Relaxed structures: CdO2

Biaxial strain was applied to CdO2 in the (110) plane. Positive strain is tensile. The atoms and the rest of the lattice relaxed, so that the only stress is the imposed one.

CdO2 (Pa-3), relaxed in r2SCAN (our DFT code):
{"group": "Pa-3", "cell": {"a": 5.313}, "sites": [["Cd", "4a", 0, 0, 0], ["O", "8c", 0.0807, 0.5807, 0.9193]]}

CdO2 (Pa-3), relaxed in LDA (VASP):
{"group": "Pa-3", "cell": {"a": 5.25}, "sites": [["Cd", "4a", 0, 0, 0], ["O", "8c", 0.081, 0.581, 0.919]]}

CdO2 (Pa-3), relaxed in mBEEF (VASP):
{"group": "Pa-3", "cell": {"a": 5.381}, "sites": [["Cd", "4a", 0, 0, 0], ["O", "8c", 0.0806, 0.5806, 0.9194]]}

CdO2 (Pa-3), relaxed in r2SCAN+D3(BJ) (our DFT code):
{"group": "Pa-3", "cell": {"a": 5.296}, "sites": [["Cd", "4a", 0, 0, 0], ["O", "8c", 0.0809, 0.5809, 0.9191]]}

CdO2 (Pa-3), relaxed in r2SCANh+SOC (our DFT code):
{"group": "Pa-3", "cell": {"a": 5.297}, "sites": [["Cd", "4a", 0, 0, 0], ["O", "8c", 0.0802, 0.5802, 0.9198]]}

CdO2 (Pa-3), relaxed in vdW-DF-C09 (SIESTA):
{"group": "Pa-3", "cell": {"a": 5.319}, "sites": [["Cd", "4a", 0, 0, 0], ["O", "8c", 0.0819, 0.5819, 0.9181]]}

CdO2 (Pa-3), -1.2% biaxial strain in the (110) plane, relaxed in r2SCAN (our DFT code):
{"group": "P2_1/c", "cell": {"a": 5.319, "b": 5.25, "c": 5.319, "beta": 91.49}, "sites": [["Cd", "2a", 0, 0, 0], ["Cd", "2d", 0.5, 0, 0.5], ["O", "4e", 0.0828, 0.0793, 0.5829], ["O", "4e", 0.4202, 0.5809, 0.5798]]}

CdO2 (Pa-3), -1.2% biaxial strain in the (110) plane, relaxed in PBEsol (our DFT code):
{"group": "P2_1/c", "cell": {"a": 5.305, "b": 5.235, "c": 5.305, "beta": 91.49}, "sites": [["Cd", "2a", 0, 0, 0], ["Cd", "2d", 0.5, 0, 0.5], ["O", "4e", 0.0825, 0.0794, 0.5826], ["O", "4e", 0.4206, 0.5809, 0.5796]]}

CdO2 (Pa-3), -1.2% biaxial strain in the (110) plane, relaxed in HSE06 (our DFT code):
{"group": "P2_1/c", "cell": {"a": 5.322, "b": 5.254, "c": 5.321, "beta": 91.44}, "sites": [["Cd", "2a", 0, 0, 0], ["Cd", "2d", 0.5, 0, 0.5], ["O", "4e", 0.081, 0.0783, 0.5811], ["O", "4e", 0.4218, 0.5795, 0.5783]]}

CdO2 (Pa-3), -1.2% biaxial strain in the (110) plane, relaxed in r2SCANh+SOC (our DFT code):
{"group": "P2_1/c", "cell": {"a": 5.303, "b": 5.233, "c": 5.302, "beta": 91.49}, "sites": [["Cd", "2a", 0, 0, 0], ["Cd", "2d", 0.5, 0, 0.5], ["O", "4e", 0.0823, 0.0788, 0.5824], ["O", "4e", 0.4207, 0.5804, 0.5793]]}

CdO2 (Pa-3), -1.2% biaxial strain in the (110) plane, relaxed in vdW-DF-C09 (SIESTA):
{"group": "P2_1/c", "cell": {"a": 5.326, "b": 5.255, "c": 5.326, "beta": 91.52}, "sites": [["Cd", "2a", 0, 0, 0], ["Cd", "2d", 0.5, 0, 0.5], ["O", "4e", 0.0842, 0.08, 0.5842], ["O", "4e", 0.4192, 0.5819, 0.5809]]}

CdO2 (Pa-3), -2.4% biaxial strain in the (110) plane, relaxed in r2SCAN (our DFT code):
{"group": "P2_1/c", "cell": {"a": 5.329, "b": 5.186, "c": 5.327, "beta": 93.02}, "sites": [["Cd", "2a", 0, 0, 0], ["Cd", "2d", 0.5, 0, 0.5], ["O", "4e", 0.0851, 0.0775, 0.5852], ["O", "4e", 0.4211, 0.5809, 0.5789]]}

CdO2 (Pa-3), -2.4% biaxial strain in the (110) plane, relaxed in PBEsol (our DFT code):
{"group": "P2_1/c", "cell": {"a": 5.315, "b": 5.172, "c": 5.313, "beta": 93.02}, "sites": [["Cd", "2a", 0, 0, 0], ["Cd", "2d", 0.5, 0, 0.5], ["O", "4e", 0.0847, 0.0779, 0.5847], ["O", "4e", 0.4215, 0.5811, 0.5786]]}

CdO2 (Pa-3), -2.4% biaxial strain in the (110) plane, relaxed in HSE06 (our DFT code):
{"group": "P2_1/c", "cell": {"a": 5.328, "b": 5.19, "c": 5.327, "beta": 92.91}, "sites": [["Cd", "2a", 0, 0, 0], ["Cd", "2d", 0.5, 0, 0.5], ["O", "4e", 0.0829, 0.077, 0.5831], ["O", "4e", 0.4227, 0.5797, 0.5773]]}

CdO2 (Pa-3), -2.4% biaxial strain in the (110) plane, relaxed in r2SCANh+SOC (our DFT code):
{"group": "P2_1/c", "cell": {"a": 5.311, "b": 5.17, "c": 5.31, "beta": 93.0}, "sites": [["Cd", "2a", 0, 0, 0], ["Cd", "2d", 0.5, 0, 0.5], ["O", "4e", 0.0845, 0.0771, 0.5847], ["O", "4e", 0.4215, 0.5803, 0.5784]]}

CdO2 (Pa-3), -2.4% biaxial strain in the (110) plane, relaxed in vdW-DF-C09 (SIESTA):
{"group": "P2_1/c", "cell": {"a": 5.336, "b": 5.191, "c": 5.335, "beta": 93.06}, "sites": [["Cd", "2a", 0, 0, 0], ["Cd", "2d", 0.5, 0, 0.5], ["O", "4e", 0.0866, 0.078, 0.5867], ["O", "4e", 0.4202, 0.582, 0.5799]]}

CdO2 (Pa-3), -3.6% biaxial strain in the (110) plane, relaxed in r2SCAN (our DFT code):
{"group": "P2_1/c", "cell": {"a": 5.341, "b": 5.122, "c": 5.337, "beta": 94.57}, "sites": [["Cd", "2a", 0, 0, 0], ["Cd", "2d", 0.5, 0, 0.5], ["O", "4e", 0.0875, 0.0754, 0.5877], ["O", "4e", 0.4219, 0.5807, 0.5779]]}

CdO2 (Pa-3), -3.6% biaxial strain in the (110) plane, relaxed in PBEsol (our DFT code):
{"group": "P2_1/c", "cell": {"a": 5.326, "b": 5.108, "c": 5.324, "beta": 94.57}, "sites": [["Cd", "2a", 0, 0, 0], ["Cd", "2d", 0.5, 0, 0.5], ["O", "4e", 0.087, 0.0761, 0.5871], ["O", "4e", 0.4225, 0.5812, 0.5777]]}

CdO2 (Pa-3), -3.6% biaxial strain in the (110) plane, relaxed in LDA (VASP):
{"group": "P2_1/c", "cell": {"a": 5.279, "b": 5.061, "c": 5.278, "beta": 94.64}, "sites": [["Cd", "2a", 0, 0, 0], ["Cd", "2d", 0.5, 0, 0.5], ["O", "4e", 0.0878, 0.0758, 0.588], ["O", "4e", 0.4219, 0.5811, 0.5782]]}

CdO2 (Pa-3), -3.6% biaxial strain in the (110) plane, relaxed in mBEEF (VASP):
{"group": "P2_1/c", "cell": {"a": 5.399, "b": 5.187, "c": 5.396, "beta": 94.39}, "sites": [["Cd", "2a", 0, 0, 0], ["Cd", "2d", 0.5, 0, 0.5], ["O", "4e", 0.0863, 0.0771, 0.5866], ["O", "4e", 0.4221, 0.581, 0.5779]]}

CdO2 (Pa-3), -3.6% biaxial strain in the (110) plane, relaxed in r2SCAN+D3(BJ) (our DFT code):
{"group": "P2_1/c", "cell": {"a": 5.325, "b": 5.106, "c": 5.321, "beta": 94.6}, "sites": [["Cd", "2a", 0, 0, 0], ["Cd", "2d", 0.5, 0, 0.5], ["O", "4e", 0.0878, 0.0751, 0.5881], ["O", "4e", 0.4217, 0.5807, 0.5781]]}

CdO2 (Pa-3), -3.6% biaxial strain in the (110) plane, relaxed in HSE06 (our DFT code):
{"group": "P2_1/c", "cell": {"a": 5.337, "b": 5.127, "c": 5.335, "beta": 94.41}, "sites": [["Cd", "2a", 0, 0, 0], ["Cd", "2d", 0.5, 0, 0.5], ["O", "4e", 0.085, 0.0755, 0.5853], ["O", "4e", 0.4234, 0.5797, 0.5764]]}

CdO2 (Pa-3), -3.6% biaxial strain in the (110) plane, relaxed in r2SCANh+SOC (our DFT code):
{"group": "P2_1/c", "cell": {"a": 5.323, "b": 5.106, "c": 5.319, "beta": 94.54}, "sites": [["Cd", "2a", 0, 0, 0], ["Cd", "2d", 0.5, 0, 0.5], ["O", "4e", 0.0868, 0.075, 0.5872], ["O", "4e", 0.4223, 0.5802, 0.5774]]}

CdO2 (Pa-3), -3.6% biaxial strain in the (110) plane, relaxed in vdW-DF-C09 (SIESTA):
{"group": "P2_1/c", "cell": {"a": 5.35, "b": 5.127, "c": 5.347, "beta": 94.64}, "sites": [["Cd", "2a", 0, 0, 0], ["Cd", "2d", 0.5, 0, 0.5], ["O", "4e", 0.0891, 0.0757, 0.5892], ["O", "4e", 0.421, 0.5817, 0.579]]}

CdO2 (Pa-3), -3.6% biaxial strain in the (110) plane, other dimensions held, relaxed in r2SCAN (our DFT code):
{"group": "P2_1/c", "cell": {"a": 5.219, "b": 5.122, "c": 5.219, "beta": 92.1}, "sites": [["Cd", "2a", 0, 0, 0], ["Cd", "2d", 0.5, 0, 0.5], ["O", "4e", 0.0851, 0.0786, 0.5853], ["O", "4e", 0.4195, 0.5813, 0.5805]]}

CdO2 (Pa-3), -3.6% biaxial strain in the (110) plane, other dimensions held, relaxed in PBEsol (our DFT code):
{"group": "P2_1/c", "cell": {"a": 5.205, "b": 5.108, "c": 5.205, "beta": 92.1}, "sites": [["Cd", "2a", 0, 0, 0], ["Cd", "2d", 0.5, 0, 0.5], ["O", "4e", 0.0848, 0.0788, 0.585], ["O", "4e", 0.4198, 0.5815, 0.5803]]}

CdO2 (Pa-3), -3.6% biaxial strain in the (110) plane, other dimensions held, relaxed in HSE06 (our DFT code):
{"group": "P2_1/c", "cell": {"a": 5.223, "b": 5.127, "c": 5.223, "beta": 92.1}, "sites": [["Cd", "2a", 0, 0, 0], ["Cd", "2d", 0.5, 0, 0.5], ["O", "4e", 0.0832, 0.0778, 0.5834], ["O", "4e", 0.421, 0.5801, 0.5789]]}

CdO2 (Pa-3), -3.6% biaxial strain in the (110) plane, other dimensions held, relaxed in r2SCANh+SOC (our DFT code):
{"group": "P2_1/c", "cell": {"a": 5.202, "b": 5.106, "c": 5.202, "beta": 92.1}, "sites": [["Cd", "2a", 0, 0, 0], ["Cd", "2d", 0.5, 0, 0.5], ["O", "4e", 0.0845, 0.0781, 0.5848], ["O", "4e", 0.4199, 0.5808, 0.58]]}

CdO2 (Pa-3), -3.6% biaxial strain in the (110) plane, other dimensions held, relaxed in vdW-DF-C09 (SIESTA):
{"group": "P2_1/c", "cell": {"a": 5.224, "b": 5.127, "c": 5.224, "beta": 92.1}, "sites": [["Cd", "2a", 0, 0, 0], ["Cd", "2d", 0.5, 0, 0.5], ["O", "4e", 0.0864, 0.0794, 0.5865], ["O", "4e", 0.4184, 0.5824, 0.5817]]}
